Relaxed structures: Sc2Se3

The crystal structure of Sc2Se3 was changed from R-3 to C2/m or Immm. The composition was held, and the atoms and the lattice relaxed within each structure's symmetry.

Sc2Se3 (R-3), relaxed in LDA (VASP):
{"group": "R-3", "cell": {"a": 6.529, "c": 18.713}, "sites": [["Sc", "3a", 0, 0, 0], ["Sc", "3b", 0, 0, 0.5], ["Sc", "6c", 0, 0, 0.1757], ["Se", "18f", 0.0046, 0.3461, 0.7513]]}

Sc2Se3 (R-3), relaxed in r2SCAN-L (VASP):
{"group": "R-3", "cell": {"a": 6.675, "c": 19.06}, "sites": [["Sc", "3a", 0, 0, 0], ["Sc", "3b", 0, 0, 0.5], ["Sc", "6c", 0, 0, 0.1774], ["Se", "18f", 0.0078, 0.3505, 0.7528]]}

Sc2Se3 (C2/m), relaxed in r2SCAN (our DFT code):
{"group": "C2/m", "cell": {"a": 6.67, "b": 11.543, "c": 6.666, "beta": 109.55}, "sites": [["Sc", "2a", 0, 0, 0], ["Sc", "2d", 0, 0.5, 0.5], ["Sc", "4g", 0, 0.3339, 0], ["Se", "4i", 0.2434, 0.5, 0.2486], ["Se", "8j", 0.2487, 0.3362, 0.7553]]}

Sc2Se3 (C2/m), relaxed in PBEsol (our DFT code):
{"group": "C2/m", "cell": {"a": 6.569, "b": 11.373, "c": 6.575, "beta": 109.49}, "sites": [["Sc", "2a", 0, 0, 0], ["Sc", "2d", 0, 0.5, 0.5], ["Sc", "4g", 0, 0.334, 0], ["Se", "4i", 0.2483, 0.5, 0.2521], ["Se", "8j", 0.2492, 0.3345, 0.7513]]}

Sc2Se3 (C2/m), relaxed in LDA (VASP):
{"group": "C2/m", "cell": {"a": 6.505, "b": 11.263, "c": 6.503, "beta": 109.49}, "sites": [["Sc", "2a", 0, 0, 0], ["Sc", "2d", 0, 0.5, 0.5], ["Sc", "4g", 0, 0.3337, 0], ["Se", "4i", 0.25, 0.5, 0.2532], ["Se", "8j", 0.2494, 0.3339, 0.7496]]}

Sc2Se3 (C2/m), relaxed in r2SCAN-L (VASP):
{"group": "C2/m", "cell": {"a": 6.656, "b": 11.519, "c": 6.651, "beta": 109.55}, "sites": [["Sc", "2a", 0, 0, 0], ["Sc", "2d", 0, 0.5, 0.5], ["Sc", "4g", 0, 0.334, 0], ["Se", "4i", 0.2446, 0.5, 0.2494], ["Se", "8j", 0.2488, 0.3358, 0.7544]]}

Sc2Se3 (Immm), relaxed in r2SCAN (our DFT code):
{"group": "Immm", "cell": {"a": 3.827, "b": 5.389, "c": 11.885}, "sites": [["Sc", "4i", 0, 0, 0.161], ["Se", "2b", 0, 0.5, 0.5], ["Se", "4j", 0, 0.5, 0.1807]]}

Sc2Se3 (Immm), relaxed in PBEsol (our DFT code):
{"group": "Immm", "cell": {"a": 3.774, "b": 5.336, "c": 11.659}, "sites": [["Sc", "4i", 0, 0, 0.1626], ["Se", "2b", 0, 0.5, 0.5], ["Se", "4j", 0, 0.5, 0.1761]]}

Sc2Se3 (Immm), relaxed in LDA (CP2K):
{"group": "Immm", "cell": {"a": 3.74, "b": 5.287, "c": 11.489}, "sites": [["Sc", "4i", 0, 0, 0.1634], ["Se", "2b", 0, 0.5, 0.5], ["Se", "4j", 0, 0.5, 0.174]]}
